Relaxed structures: Ni2AuIn3

In Ni2AuIn3, a fraction x of the Au atoms was replaced by Cu. Every composition used one cell of 12 atoms with 2 of these sites, and the atoms and the lattice relaxed.

Ni2CuIn3 (Cmmm), relaxed in PBE (VASP):
{"group": "Cmmm", "cell": {"a": 5.396, "b": 9.065, "c": 4.434}, "sites": [["Cu", "2b", 0, 0.5, 0], ["In", "2a", 0, 0, 0], ["In", "4j", 0, 0.3238, 0.5], ["Ni", "4e", 0.25, 0.25, 0]]}
